Relaxed structures: SrCd2Sb2

In SrCd2Sb2, every Sr atom was replaced by Ca or Ba. Each began in the structure of SrCd2Sb2, and the atoms and the lattice relaxed within its symmetry.

CaCd2Sb2 (P-3m1), relaxed in AM05 (SIESTA):
{"group": "P-3m1", "cell": {"a": 4.667, "c": 7.486}, "sites": [["Ca", "1a", 0, 0, 0], ["Cd", "2d", "1/3", "2/3", 0.6295], ["Sb", "2d", "1/3", "2/3", 0.2339]]}

BaCd2Sb2 (P-3m1), relaxed in AM05 (SIESTA):
{"group": "P-3m1", "cell": {"a": 4.803, "c": 7.986}, "sites": [["Ba", "1a", 0, 0, 0], ["Cd", "2d", "1/3", "2/3", 0.632], ["Sb", "2d", "1/3", "2/3", 0.2612]]}

BaCd2Sb2 (P-3m1), held on the lattice of SrCd2Sb2, relaxed in PBEsol (VASP):
{"group": "P-3m1", "cell": {"a": 4.71, "c": 7.74}, "sites": [["Ba", "1a", 0, 0, 0], ["Cd", "2d", "1/3", "2/3", 0.6349], ["Sb", "2d", "1/3", "2/3", 0.2576]]}

BaCd2Sb2 (P-3m1), held on the lattice of SrCd2Sb2, relaxed in PBE (GPAW):
{"group": "P-3m1", "cell": {"a": 4.781, "c": 7.886}, "sites": [["Ba", "1a", 0, 0, 0], ["Cd", "2d", "1/3", "2/3", 0.6348], ["Sb", "2d", "1/3", "2/3", 0.2601]]}

BaCd2Sb2 (P-3m1), held on the lattice of SrCd2Sb2, relaxed in AM05 (SIESTA):
{"group": "P-3m1", "cell": {"a": 4.737, "c": 7.73}, "sites": [["Ba", "1a", 0, 0, 0], ["Cd", "2d", "1/3", "2/3", 0.6342], ["Sb", "2d", "1/3", "2/3", 0.2572]]}
